Relaxed structures: CeO2

One point defect at a time was put into CeO2: Ce vacancy; Li interstitial. The perfect cell has 24 atoms. Its lattice was held, and the atoms relaxed.

A neutral Ce vacancy in CeO2 (Fm-3m), 24-atom cell, spin-polarized, relaxed in PBEsol (VASP):
{"group": "Fm-3m", "cell": {"a": 10.795}, "sites": [["Ce", "4b", 0, 0, 0.5], ["Ce", "24d", 0, 0.25, 0.25], ["O", "32f", 0.1241, 0.1241, 0.3759], ["O", "32f", 0.1306, 0.1306, 0.1306]]}
